Relaxed structures from a DFT study of Zn on B's site in BN (P63/mmc)

They can include metastable forms and reference structures, such as a clean host or a free molecule. Learned potentials proposed many of the starting structures, and made any amorphous part.

A periodic cell (B47N48Zn, charge +1, net moment 2 μB), relaxed in HSE06:
96
Lattice="3.7508 -6.4965 6.5286 -7.5016 0 6.5286 -5.001 -8.662 0" pbc="T T T"
N -2.493 -5.771 1.548
N -3.748 -3.594 1.525
N -1.249 -3.61 1.542
B -2.496 -2.89 1.522
B 0.004 -2.898 1.546
N -2.512 -1.453 1.52
N 0.001 -1.454 1.539
B -3.738 -9.426 1.585
B -2.458 -7.208 1.59
B -3.729 -5.028 1.574
B -1.24 -5.05 1.552
B -1.259 -0.754 1.563
N -6.375 -8.007 1.764
N -3.623 -8.015 1.794
N -5.006 -5.631 1.781
Zn -5.011 -7.219 2.857
B -3.75 -12.271 4.896
N -2.498 -11.551 4.897
N -5.002 -11.549 4.909
B -7.509 -10.108 4.928
B -2.491 -10.113 4.925
N -8.754 -9.384 4.901
N -1.247 -9.386 4.897
B -8.763 -7.944 4.921
B -1.239 -7.945 4.914
N -5 -7.218 4.907
N 0.002 -7.218 4.877
B -7.507 -5.771 4.949
B 0.001 -5.775 4.885
N -1.251 -5.052 4.902
N 1.249 -5.051 4.877
B -6.253 -3.598 4.913
B -3.752 -3.601 4.925
B -1.252 -3.608 4.907
N -5.001 -2.885 4.896
N -2.502 -2.885 4.907
B -5.006 -1.441 4.884
B -5 -10.113 4.96
N -6.253 -9.386 4.972
N -3.747 -9.388 4.972
B -6.282 -7.956 4.993
B -3.719 -7.958 4.99
N -7.507 -7.219 4.967
N -2.494 -7.218 4.966
B -2.494 -5.771 4.953
B -5.002 -5.739 4.99
N -6.253 -5.047 4.964
N -3.749 -5.049 4.969
B -3.794 -13.702 8.121
N -6.262 -12.27 8.132
N -3.769 -12.262 8.1
B -7.506 -11.549 8.134
B -5.019 -11.54 8.116
B -2.535 -11.518 8.128
N -9.99 -10.126 8.09
N -7.505 -10.106 8.126
N -5.008 -10.099 8.133
N -2.518 -10.083 8.093
B -8.745 -9.387 8.107
B -6.256 -9.383 8.133
B -3.766 -9.368 8.12
B -1.257 -9.377 8.082
N -8.728 -7.94 8.093
N -6.243 -7.94 8.131
N -3.756 -7.93 8.132
N -1.253 -7.94 8.096
B -7.484 -7.215 8.115
B -5.001 -7.211 8.149
B -2.502 -7.217 8.126
B -0.01 -7.216 8.079
N -7.499 -5.776 8.115
N -5.005 -5.772 8.144
N -2.511 -5.778 8.141
N -0.028 -5.772 8.089
B -6.253 -5.053 8.128
B -3.754 -5.056 8.148
B -1.272 -5.049 8.121
N -6.248 -3.613 8.113
N -3.749 -3.617 8.139
B -4.994 -2.904 8.113
B -7.507 -14.435 11.398
N -8.754 -13.715 11.392
N -6.253 -13.716 11.418
B -8.749 -12.274 11.405
B -6.252 -12.272 11.414
N -7.499 -11.551 11.403
N -4.999 -11.55 11.421
B -7.497 -10.108 11.402
B -5 -10.105 11.402
N -6.248 -9.385 11.387
N -3.75 -9.382 11.402
B -6.249 -7.941 11.39
B -3.753 -7.938 11.392
N -5.001 -7.216 11.387
N -2.502 -7.216 11.397
B -5.002 -5.773 11.393

A periodic cell (B47N48Zn, net moment 1 μB), relaxed in HSE06:
96
Lattice="3.7508 -6.4965 6.5286 -7.5016 0 6.5286 -5.001 -8.662 0" pbc="T T T"
N -3.576 -8.002 1.386
B -3.704 -9.386 1.572
B -2.434 -7.245 1.604
B 0.006 -2.866 1.647
N 0.006 -1.428 1.583
B -1.277 -0.721 1.591
N -2.474 -5.776 1.664
B -3.705 -5.037 1.683
B -1.234 -5.045 1.679
N -3.745 -3.599 1.727
N -1.243 -3.601 1.683
B -2.494 -2.883 1.718
N -2.521 -1.457 1.731
B -3.758 -12.268 4.843
N -2.502 -11.547 4.833
N 1.246 -5.052 4.827
N -5.002 -11.549 4.884
B -7.499 -10.107 4.908
B -5.001 -10.104 4.888
B -2.504 -10.098 4.865
N -8.75 -9.385 4.895
N -6.25 -9.384 4.904
N -3.751 -9.382 4.887
N -1.25 -9.383 4.891
B -8.744 -7.943 4.867
B -6.248 -7.941 4.895
B -3.752 -7.938 4.897
B -1.253 -7.939 4.9
N -7.499 -7.219 4.888
N -5 -7.218 4.909
N -2.5 -7.219 4.912
N -0.001 -7.218 4.893
B -7.499 -5.777 4.889
B -5.001 -5.778 4.911
B -2.502 -5.777 4.915
B -0.007 -5.777 4.876
N -6.251 -5.053 4.902
N -3.751 -5.054 4.92
N -1.251 -5.054 4.907
B -6.25 -3.611 4.899
B -3.749 -3.611 4.921
B -1.251 -3.61 4.906
N -5 -2.889 4.907
N -2.499 -2.888 4.924
B -4.995 -1.448 4.88
Zn -1.248 -13.717 7.025
N -2.664 -14.49 7.941
N -1.259 -12.093 8.049
B -3.815 -13.742 8.137
N -6.264 -12.279 8.196
N -3.78 -12.277 8.184
B -7.502 -11.555 8.199
B -5.017 -11.553 8.194
B -2.557 -11.526 8.195
N -9.969 -10.129 8.24
N -7.486 -10.117 8.209
N -5.008 -10.109 8.19
N -2.524 -10.088 8.224
B -8.727 -9.391 8.233
B -6.248 -9.384 8.196
B -3.771 -9.374 8.197
B -1.258 -9.389 8.24
N -1.267 -7.953 8.238
N -6.23 -7.941 8.197
N -3.756 -7.938 8.188
B -7.469 -7.218 8.223
B -4.996 -7.212 8.183
B -2.509 -7.224 8.208
B -0.019 -7.231 8.249
N -7.489 -5.772 8.197
N -5.007 -5.77 8.182
N -2.521 -5.783 8.205
B -3.759 -5.059 8.184
B -1.28 -5.06 8.222
B -6.253 -5.042 8.184
N -6.246 -3.602 8.185
N -3.746 -3.622 8.204
B -4.989 -2.894 8.212
N -8.69 -7.949 8.257
N -0.059 -5.79 8.251
B -8.753 -12.244 11.348
B -7.477 -14.45 11.355
N -8.752 -13.713 11.428
N -6.246 -13.715 11.355
B -6.245 -12.27 11.373
N -7.5 -11.547 11.366
N -5 -11.549 11.407
B -7.502 -10.099 11.4
B -5.001 -10.106 11.412
N -6.252 -9.383 11.414
N -3.751 -9.384 11.409
B -6.257 -7.942 11.399
B -3.75 -7.945 11.376
N -5.002 -7.221 11.358
N -2.498 -7.221 11.36
B -5.026 -5.788 11.354

A periodic cell (B47N48Zn, charge -1), relaxed in HSE06:
96
Lattice="3.7508 -6.4965 6.5286 -7.5016 0 6.5286 -5.001 -8.662 0" pbc="T T T"
N -3.55 -8.056 1.306
B -3.697 -9.414 1.537
B -2.447 -7.25 1.544
N -2.498 -5.775 1.578
B -3.76 -5.001 1.564
N 0.001 -1.446 1.568
B -1.299 -0.739 1.555
B -1.26 -5.057 1.665
N -1.249 -3.61 1.714
B -0.002 -2.877 1.659
N -3.746 -3.577 1.819
B -2.503 -2.885 1.805
N -2.526 -1.464 1.811
B -3.755 -12.269 4.833
N -2.503 -11.546 4.808
N 1.246 -5.052 4.815
N -5.002 -11.548 4.879
B -7.5 -10.106 4.919
B -5.001 -10.104 4.888
B -2.503 -10.102 4.857
N -8.751 -9.384 4.912
N -6.25 -9.383 4.912
N -3.751 -9.382 4.887
N -1.25 -9.384 4.892
B -8.747 -7.941 4.87
B -6.249 -7.94 4.898
B -3.752 -7.939 4.899
B -1.252 -7.94 4.905
N -7.499 -7.219 4.89
N -5 -7.218 4.906
N -2.5 -7.219 4.917
N 0 -7.218 4.901
B -7.499 -5.776 4.886
B -5 -5.777 4.911
B -2.502 -5.776 4.921
B -0.004 -5.776 4.876
N -6.25 -5.054 4.909
N -3.75 -5.054 4.933
N -1.251 -5.054 4.913
B -6.25 -3.611 4.907
B -3.75 -3.611 4.932
B -1.251 -3.61 4.91
N -5 -2.888 4.93
N -2.499 -2.887 4.94
B -4.998 -1.447 4.894
Zn -1.243 -13.714 7.084
N -2.703 -14.549 7.802
N -1.253 -12.039 7.81
B -3.801 -13.743 8.054
N -3.757 -12.267 8.072
B -2.5 -11.49 8.061
N -6.252 -12.275 8.197
B -7.492 -11.557 8.213
B -4.991 -11.555 8.166
N -7.481 -10.118 8.226
N -4.998 -10.104 8.203
B -8.729 -9.397 8.25
B -6.239 -9.388 8.215
N -6.233 -7.943 8.217
N -3.759 -7.923 8.234
B -7.476 -7.221 8.234
B -5 -7.211 8.21
N -7.498 -5.776 8.201
N -5.008 -5.771 8.196
N -2.52 -5.778 8.234
B -3.757 -5.059 8.204
B -1.274 -5.055 8.245
B -6.259 -5.049 8.196
N -6.249 -3.613 8.194
N -3.74 -3.625 8.214
B -4.987 -2.908 8.228
N -9.962 -10.151 8.257
N -2.527 -10.059 8.29
B -3.761 -9.362 8.25
B -1.257 -9.373 8.322
N -8.693 -7.954 8.266
N -1.264 -7.932 8.316
B -2.506 -7.216 8.262
B -0.013 -7.218 8.316
N -0.053 -5.776 8.281
B -8.753 -12.251 11.345
N -7.499 -11.546 11.342
B -7.483 -14.447 11.356
N -8.752 -13.715 11.377
N -6.247 -13.714 11.35
B -6.248 -12.27 11.364
N -4.999 -11.55 11.402
B -7.503 -10.103 11.397
B -5.001 -10.107 11.415
N -6.252 -9.384 11.421
N -3.751 -9.386 11.421
B -6.255 -7.942 11.405
B -3.751 -7.944 11.382
N -5.003 -7.222 11.353
N -2.499 -7.222 11.365
B -5.019 -5.785 11.353

A periodic cell (B47N48Zn, charge -2, net moment 1 μB), relaxed in HSE06:
96
Lattice="3.7508 -6.4965 6.5286 -7.5016 0 6.5286 -5.001 -8.662 0" pbc="T T T"
N -3.597 -7.986 1.424
B -3.713 -9.372 1.514
N 0.002 -1.432 1.49
B -1.282 -0.707 1.5
N -1.247 -3.608 1.639
B -2.507 -2.896 1.635
B 0.001 -2.868 1.573
N -2.523 -1.468 1.609
B -2.456 -7.25 1.701
B -1.261 -5.055 1.711
N -3.753 -3.607 1.706
N -2.5 -5.776 1.854
B -3.758 -5.019 2.028
N -5.002 -5.561 2.578
B -5 -5.77 4.223
N -5.001 -7.237 4.629
N -6.268 -5.051 4.705
N -3.732 -5.051 4.708
B -6.233 -7.937 4.759
B -3.77 -7.938 4.764
N -7.499 -7.222 4.808
N -2.503 -7.222 4.818
B -7.493 -5.77 4.807
B -2.508 -5.771 4.814
B -6.254 -3.63 4.802
B -3.744 -3.63 4.816
N -4.998 -2.897 4.809
B -4.997 -1.457 4.838
B -3.747 -12.268 4.922
N -5.002 -11.551 4.91
B -7.498 -10.108 4.888
B -5.002 -10.105 4.883
B -2.508 -10.113 4.937
N -8.751 -9.388 4.866
N -6.251 -9.387 4.872
N -3.754 -9.387 4.878
N -1.253 -9.385 4.946
B -8.746 -7.939 4.853
B -1.26 -7.942 4.89
N -0.001 -7.22 4.897
B 0.002 -5.774 4.904
N -1.246 -5.053 4.917
N 1.252 -5.055 4.89
B -1.249 -3.611 4.912
N -2.497 -2.889 4.91
N -2.511 -11.547 4.975
B -1.251 -12.284 5.174
Zn -1.245 -13.34 7.424
N -2.648 -14.48 7.943
N -1.265 -7.951 8.141
N -3.756 -7.949 8.099
B -4.997 -7.222 8.115
B -2.509 -7.231 8.122
N -5.011 -5.78 8.12
N -2.522 -5.79 8.144
B -6.26 -5.054 8.131
B -3.762 -5.065 8.132
N -6.251 -3.612 8.123
B -3.791 -13.749 8.216
N -6.249 -12.286 8.207
B -7.494 -11.566 8.181
N -9.973 -10.136 8.169
N -7.487 -10.125 8.192
N -4.998 -10.118 8.193
N -2.511 -10.101 8.226
B -8.734 -9.398 8.209
B -6.243 -9.399 8.179
B -3.752 -9.392 8.151
B -1.256 -9.389 8.207
N -6.231 -7.954 8.158
B -7.473 -7.227 8.213
B -0.013 -7.232 8.17
N -7.503 -5.78 8.18
N -0.057 -5.793 8.249
B -1.278 -5.068 8.211
N -3.744 -3.627 8.151
B -4.991 -2.901 8.15
B -4.988 -11.566 8.259
N -8.692 -7.956 8.275
N -3.748 -12.279 8.378
B -2.495 -11.517 8.551
N -2.497 -7.23 11.346
B -7.499 -14.448 11.381
N -8.751 -13.739 11.399
N -6.25 -13.717 11.407
N -5.002 -11.55 11.437
B -5.001 -10.11 11.431
N -6.253 -9.386 11.439
N -3.752 -9.388 11.403
B -6.254 -7.945 11.412
B -3.75 -7.948 11.377
N -5.003 -7.229 11.362
B -5 -5.785 11.387
B -6.254 -12.268 11.455
N -7.492 -11.546 11.514
B -7.504 -10.115 11.482

A periodic cell (B47N48Zn, charge -3), relaxed in HSE06:
96
Lattice="3.7508 -6.4965 6.5286 -7.5016 0 6.5286 -5.001 -8.662 0" pbc="T T T"
B -3.721 -9.359 1.53
N -3.625 -7.972 1.468
N 0.001 -1.434 1.501
B -1.277 -0.697 1.518
N -1.25 -3.612 1.637
B -2.512 -2.899 1.628
B -0.002 -2.868 1.573
N -2.522 -1.468 1.604
B -2.471 -7.249 1.712
B -1.267 -5.059 1.711
N -3.755 -3.611 1.693
N -2.502 -5.778 1.864
B -3.78 -5.036 2.014
N -5 -5.535 2.666
B -5 -5.758 4.247
N -5.001 -7.236 4.66
B -6.234 -7.933 4.771
B -3.771 -7.939 4.773
N -7.502 -7.221 4.822
N -2.502 -7.222 4.831
B -7.494 -5.767 4.827
B -2.506 -5.771 4.84
N -3.729 -5.05 4.764
N -6.269 -5.05 4.759
B -6.256 -3.63 4.818
B -3.741 -3.631 4.84
N -4.997 -2.898 4.819
B -5 -1.459 4.823
B -3.735 -12.262 4.92
N -5.003 -11.551 4.894
B -7.498 -10.105 4.885
B -5 -10.106 4.874
B -2.509 -10.128 4.942
N -8.753 -9.388 4.858
N -6.251 -9.386 4.872
N -3.756 -9.387 4.869
B -8.753 -7.936 4.854
B -1.259 -7.95 4.892
N 0 -7.221 4.883
B 0.01 -5.773 4.9
N -1.242 -5.054 4.926
N 1.256 -5.056 4.881
B -1.246 -3.611 4.911
N -2.495 -2.886 4.914
N -2.513 -11.547 4.999
N -1.253 -9.387 4.954
B -1.253 -12.312 5.398
Zn -1.248 -13.256 7.349
N -2.621 -14.469 7.991
B -3.745 -9.4 8.143
N -6.234 -7.955 8.147
N -3.753 -7.952 8.091
N -1.263 -7.952 8.13
B -4.996 -7.226 8.106
B -2.506 -7.232 8.112
N -5.011 -5.784 8.109
N -2.522 -5.79 8.132
B -6.259 -5.055 8.123
B -3.763 -5.064 8.127
N -6.252 -3.613 8.117
N -3.745 -3.626 8.135
B -4.992 -2.899 8.144
B -3.778 -13.751 8.229
N -6.248 -12.288 8.201
B -7.494 -11.567 8.177
N -9.978 -10.132 8.161
N -7.487 -10.125 8.183
N -4.996 -10.121 8.188
N -2.506 -10.108 8.209
B -8.737 -9.398 8.2
B -6.24 -9.401 8.171
B -1.255 -9.394 8.191
B -7.479 -7.229 8.201
B -0.011 -7.231 8.161
N -7.503 -5.782 8.172
N -0.051 -5.793 8.237
B -1.275 -5.071 8.201
B -4.981 -11.571 8.26
N -8.699 -7.957 8.26
N -3.747 -12.284 8.386
B -2.468 -11.539 8.527
B -7.513 -14.443 11.335
N -8.751 -13.743 11.327
B -3.751 -7.948 11.34
N -5.004 -7.233 11.312
N -2.496 -7.234 11.303
B -4.986 -5.781 11.335
N -6.253 -13.718 11.405
N -5.003 -11.549 11.433
B -5.004 -10.111 11.418
N -6.252 -9.387 11.414
N -3.754 -9.387 11.392
B -6.253 -7.949 11.382
B -6.266 -12.262 11.459
N -7.491 -11.546 11.54
B -7.504 -10.131 11.482

A periodic cell (B47N48Zn, net moment 1 μB), relaxed in HSE06:
96
Lattice="3.7508 -6.4965 6.5286 -7.5016 0 6.5286 -5.001 -8.662 0" pbc="T T T"
N -3.647 -8.055 1.534
N -6.37 -8.038 1.557
B -2.493 -7.23 1.627
N -2.522 -5.779 1.596
B -3.775 -4.999 1.55
B -3.724 -9.446 1.67
B -1.269 -5.069 1.657
N -1.256 -3.626 1.703
B -0.002 -2.916 1.696
N 0.005 -1.481 1.713
B -1.255 -0.772 1.715
N -3.75 -3.572 1.773
B -2.503 -2.894 1.759
N -2.512 -1.46 1.763
B -3.755 -12.267 4.843
N -2.503 -11.546 4.808
N 1.248 -5.053 4.837
N -5 -11.548 4.888
B -7.498 -10.106 4.919
B -5 -10.103 4.896
B -2.503 -10.099 4.856
N -8.75 -9.383 4.904
N -6.249 -9.383 4.913
N -3.75 -9.381 4.888
N -1.251 -9.383 4.875
B -8.744 -7.942 4.875
B -6.247 -7.938 4.905
B -3.753 -7.937 4.902
B -1.254 -7.939 4.896
N -7.5 -7.218 4.89
N -5 -7.217 4.917
N -2.5 -7.218 4.911
N -0.001 -7.218 4.891
B -7.499 -5.774 4.888
B -5 -5.775 4.914
B -2.503 -5.775 4.916
B -0.007 -5.776 4.879
N -6.251 -5.052 4.909
N -3.75 -5.053 4.927
N -1.251 -5.053 4.909
B -6.249 -3.611 4.902
B -3.749 -3.611 4.923
B -1.25 -3.609 4.91
N -4.999 -2.888 4.918
N -2.498 -2.887 4.931
B -4.994 -1.449 4.89
Zn -1.247 -13.743 7.026
N -1.263 -12.052 7.769
N -3.742 -12.248 8.124
B -2.49 -11.472 8.065
B -3.768 -13.69 8.176
N -6.246 -12.267 8.171
B -7.496 -11.553 8.173
B -4.993 -11.539 8.165
N -9.976 -10.156 8.217
N -7.495 -10.112 8.178
N -5 -10.095 8.185
B -8.745 -9.398 8.198
B -6.249 -9.385 8.178
B -3.76 -9.354 8.234
N -8.735 -7.953 8.207
N -6.249 -7.943 8.181
N -3.758 -7.917 8.216
B -7.497 -7.226 8.188
B -5.006 -7.214 8.185
B -2.501 -7.209 8.222
N -7.511 -5.785 8.184
N -5.006 -5.776 8.178
N -2.504 -5.771 8.193
N -0.014 -5.763 8.223
B -6.261 -5.067 8.18
B -3.752 -5.06 8.17
B -1.258 -5.044 8.191
N -6.25 -3.631 8.191
N -3.74 -3.626 8.176
B -4.992 -2.922 8.194
N -2.518 -10.045 8.271
B -1.253 -9.356 8.279
N -1.251 -7.916 8.264
B 0.001 -7.208 8.261
B -8.753 -12.244 11.347
N -7.5 -11.547 11.333
B -7.478 -14.452 11.352
N -8.752 -13.718 11.425
N -6.248 -13.715 11.359
B -6.248 -12.267 11.361
N -5.001 -11.549 11.397
B -7.503 -10.101 11.38
B -5.002 -10.106 11.406
N -6.252 -9.384 11.404
N -3.751 -9.384 11.419
B -6.258 -7.944 11.399
B -3.75 -7.947 11.384
N -5.003 -7.222 11.369
N -2.498 -7.223 11.374
B -5.025 -5.789 11.351

A periodic cell (B47N48Zn, charge +1, net moment 2 μB), relaxed in DD-RSH-CAM:
96
Lattice="3.7508 -6.4965 6.5286 -7.5016 0 6.5286 -5.001 -8.662 0" pbc="T T T"
N -2.493 -5.772 1.541
N -3.747 -3.595 1.537
N -1.249 -3.611 1.548
B -2.498 -2.889 1.536
N -2.511 -1.455 1.533
N 0 -1.453 1.535
B -3.734 -9.436 1.572
B -2.449 -7.208 1.575
B -1.24 -5.05 1.554
B -3.727 -5.025 1.56
B 0.002 -2.898 1.551
B -1.262 -0.756 1.554
N -6.376 -8.004 1.73
N -5.009 -5.632 1.741
N -3.616 -8.019 1.76
Zn -5.01 -7.219 2.854
B -3.749 -12.274 4.896
N -2.499 -11.55 4.898
N -5 -11.548 4.913
B -7.51 -10.11 4.929
B -2.491 -10.112 4.922
N -8.752 -9.383 4.908
N -1.248 -9.384 4.9
B -8.762 -7.942 4.921
B -1.24 -7.943 4.915
N -5.002 -7.217 4.906
N 0.002 -7.218 4.884
B -7.51 -5.77 4.946
B 0.002 -5.775 4.889
N -1.251 -5.053 4.908
N 1.251 -5.053 4.881
B -6.255 -3.599 4.914
B -3.751 -3.599 4.927
B -1.249 -3.609 4.911
N -5.002 -2.886 4.904
N -2.5 -2.887 4.914
B -5.003 -1.442 4.891
B -5.001 -10.113 4.956
N -6.254 -9.386 4.968
N -3.748 -9.387 4.965
B -6.282 -7.958 4.997
B -3.721 -7.958 4.995
N -7.505 -7.218 4.963
N -2.497 -7.219 4.96
B -2.494 -5.771 4.951
B -5.001 -5.738 4.994
N -6.253 -5.05 4.959
N -3.749 -5.049 4.964
B -3.803 -13.703 8.105
N -6.261 -12.267 8.129
N -3.766 -12.263 8.09
B -7.507 -11.55 8.136
B -5.017 -11.542 8.113
B -2.538 -11.51 8.109
N -9.987 -10.13 8.1
N -7.5 -10.107 8.131
N -5.01 -10.101 8.128
N -2.517 -10.079 8.097
B -8.742 -9.391 8.115
B -6.254 -9.38 8.136
B -3.768 -9.369 8.121
B -1.255 -9.373 8.091
N -8.725 -7.943 8.101
N -6.246 -7.937 8.131
N -3.756 -7.932 8.129
N -1.258 -7.936 8.103
B -7.485 -7.213 8.12
B -5.001 -7.213 8.147
B -2.507 -7.213 8.128
B -0.011 -7.219 8.088
N -7.497 -5.773 8.114
N -5.005 -5.775 8.139
N -2.511 -5.774 8.137
N -0.032 -5.774 8.093
B -6.25 -5.053 8.128
B -3.755 -5.055 8.145
B -1.272 -5.046 8.121
N -6.252 -3.614 8.112
N -3.75 -3.617 8.138
B -4.995 -2.907 8.118
B -7.505 -14.437 11.401
N -8.751 -13.715 11.39
N -6.253 -13.715 11.422
B -8.75 -12.275 11.406
B -6.253 -12.272 11.416
N -7.501 -11.55 11.408
N -5.001 -11.549 11.427
B -7.498 -10.108 11.408
B -5.002 -10.103 11.408
N -6.251 -9.384 11.397
N -3.751 -9.382 11.41
B -6.248 -7.94 11.398
B -3.751 -7.938 11.399
N -5 -7.217 11.393
N -2.499 -7.218 11.405
B -4.998 -5.774 11.396

A periodic cell (B47N48Zn, net moment 1 μB), relaxed in DD-RSH-CAM:
96
Lattice="3.7508 -6.4965 6.5286 -7.5016 0 6.5286 -5.001 -8.662 0" pbc="T T T"
N -3.585 -7.999 1.451
B -3.705 -9.385 1.591
B -2.436 -7.251 1.63
B 0.007 -2.866 1.643
N 0.005 -1.431 1.588
B -1.284 -0.721 1.601
N -2.472 -5.777 1.684
B -3.693 -5.029 1.695
B -1.232 -5.046 1.683
N -3.744 -3.597 1.712
N -1.241 -3.603 1.676
B -2.493 -2.884 1.704
N -2.524 -1.463 1.715
B -3.757 -12.269 4.845
N -2.502 -11.547 4.841
N 1.247 -5.053 4.832
N -5.001 -11.549 4.881
B -7.498 -10.107 4.898
B -5.001 -10.104 4.883
B -2.504 -10.098 4.863
N -8.75 -9.385 4.887
N -6.25 -9.384 4.896
N -3.751 -9.382 4.885
N -1.25 -9.383 4.886
B -8.743 -7.943 4.866
B -6.248 -7.941 4.889
B -3.753 -7.938 4.89
B -1.253 -7.938 4.891
N -7.5 -7.219 4.886
N -5.001 -7.218 4.905
N -2.501 -7.218 4.903
N -0.001 -7.218 4.885
B -7.5 -5.777 4.885
B -5.001 -5.778 4.905
B -2.502 -5.776 4.904
B -0.007 -5.777 4.872
N -6.251 -5.053 4.894
N -3.751 -5.054 4.909
N -1.251 -5.054 4.899
B -6.25 -3.611 4.893
B -3.749 -3.611 4.909
B -1.251 -3.61 4.897
N -5 -2.889 4.897
N -2.499 -2.888 4.91
B -4.994 -1.448 4.875
Zn -1.248 -13.729 7.036
N -2.659 -14.493 7.99
N -1.254 -12.076 8.056
B -3.811 -13.75 8.159
N -6.264 -12.278 8.202
N -3.779 -12.277 8.203
B -7.502 -11.555 8.2
B -5.017 -11.554 8.203
B -2.564 -11.52 8.21
N -9.97 -10.132 8.23
N -7.486 -10.116 8.207
N -5.006 -10.109 8.193
N -2.523 -10.086 8.216
B -8.729 -9.394 8.226
B -6.247 -9.386 8.196
B -3.77 -9.374 8.194
B -1.257 -9.382 8.228
N -6.23 -7.943 8.197
N -3.757 -7.938 8.185
N -1.268 -7.949 8.224
B -7.468 -7.219 8.221
B -4.997 -7.215 8.183
B -2.511 -7.223 8.202
B -0.018 -7.229 8.238
N -7.487 -5.772 8.2
N -5.006 -5.774 8.185
N -2.525 -5.783 8.206
N -0.063 -5.788 8.249
B -3.761 -5.057 8.186
B -1.283 -5.06 8.223
B -6.25 -5.042 8.186
N -6.247 -3.604 8.184
N -3.746 -3.621 8.204
B -4.99 -2.895 8.206
N -8.687 -7.951 8.252
B -7.476 -14.451 11.357
N -8.752 -13.714 11.439
N -6.247 -13.715 11.361
B -6.246 -12.27 11.376
B -8.753 -12.244 11.352
N -7.501 -11.547 11.372
N -5.001 -11.549 11.406
B -7.502 -10.099 11.396
B -5.001 -10.106 11.408
N -6.252 -9.383 11.408
N -3.751 -9.384 11.405
B -6.257 -7.942 11.396
B -3.75 -7.945 11.379
N -5.002 -7.22 11.362
N -2.498 -7.221 11.364
B -5.026 -5.788 11.356

A periodic cell (B47N48Zn, charge -1), relaxed in DD-RSH-CAM:
96
Lattice="3.7508 -6.4965 6.5286 -7.5016 0 6.5286 -5.001 -8.662 0" pbc="T T T"
N -3.559 -8.051 1.417
B -3.696 -9.415 1.58
B -2.445 -7.25 1.582
N -2.495 -5.774 1.594
B -3.759 -5.001 1.593
N 0.002 -1.449 1.588
B -1.299 -0.741 1.586
B -1.258 -5.057 1.66
N -1.247 -3.611 1.697
B 0 -2.878 1.657
N -3.745 -3.572 1.777
B -2.504 -2.886 1.763
N -2.53 -1.468 1.773
N -2.502 -11.548 4.836
N 1.248 -5.052 4.841
B -3.754 -12.269 4.853
N -5.001 -11.549 4.878
B -7.5 -10.106 4.899
B -5.001 -10.104 4.88
B -2.503 -10.103 4.865
N -8.751 -9.384 4.898
N -6.251 -9.384 4.896
N -3.75 -9.383 4.881
N -1.251 -9.384 4.884
B -8.747 -7.941 4.873
B -6.249 -7.94 4.882
B -3.753 -7.939 4.882
B -1.252 -7.94 4.89
N -7.5 -7.219 4.883
N -5.001 -7.218 4.897
N -2.5 -7.218 4.899
N 0 -7.218 4.89
B -7.499 -5.776 4.88
B -5.001 -5.777 4.89
B -2.502 -5.776 4.897
B -0.003 -5.775 4.877
N -6.251 -5.053 4.895
N -3.75 -5.053 4.909
N -1.251 -5.053 4.897
B -6.25 -3.611 4.893
B -3.75 -3.611 4.906
B -1.251 -3.61 4.894
N -5 -2.888 4.907
N -2.5 -2.888 4.914
B -4.998 -1.446 4.887
Zn -1.241 -13.72 7.129
N -2.693 -14.542 7.901
N -1.255 -12.055 7.911
B -3.802 -13.741 8.093
N -3.761 -12.266 8.096
B -2.503 -11.492 8.097
N -6.254 -12.274 8.198
B -7.491 -11.557 8.204
B -4.993 -11.554 8.17
N -9.959 -10.154 8.239
N -7.482 -10.117 8.21
N -5 -10.103 8.199
B -8.727 -9.398 8.229
B -6.239 -9.389 8.204
B -3.762 -9.36 8.233
N -8.688 -7.953 8.242
N -6.232 -7.943 8.208
N -3.76 -7.922 8.225
B -7.473 -7.221 8.218
B -5.001 -7.211 8.204
B -2.509 -7.214 8.24
N -7.495 -5.775 8.197
N -5.006 -5.772 8.199
N -2.522 -5.776 8.227
B -3.758 -5.058 8.202
B -1.276 -5.055 8.232
B -6.256 -5.05 8.195
N -6.247 -3.615 8.194
N -3.739 -3.625 8.209
B -4.985 -2.91 8.216
N -2.528 -10.055 8.263
B -1.258 -9.369 8.283
N -1.268 -7.931 8.277
B -0.017 -7.219 8.28
N -0.058 -5.777 8.26
B -7.485 -14.446 11.376
N -8.751 -13.715 11.418
N -6.249 -13.714 11.373
B -8.752 -12.253 11.371
B -6.248 -12.27 11.383
N -7.5 -11.547 11.367
N -5 -11.549 11.401
B -7.502 -10.103 11.399
B -5.001 -10.107 11.409
N -6.252 -9.383 11.409
N -3.751 -9.385 11.413
B -6.254 -7.941 11.404
B -3.751 -7.944 11.393
N -5.001 -7.221 11.374
N -2.499 -7.221 11.38
B -5.017 -5.784 11.375
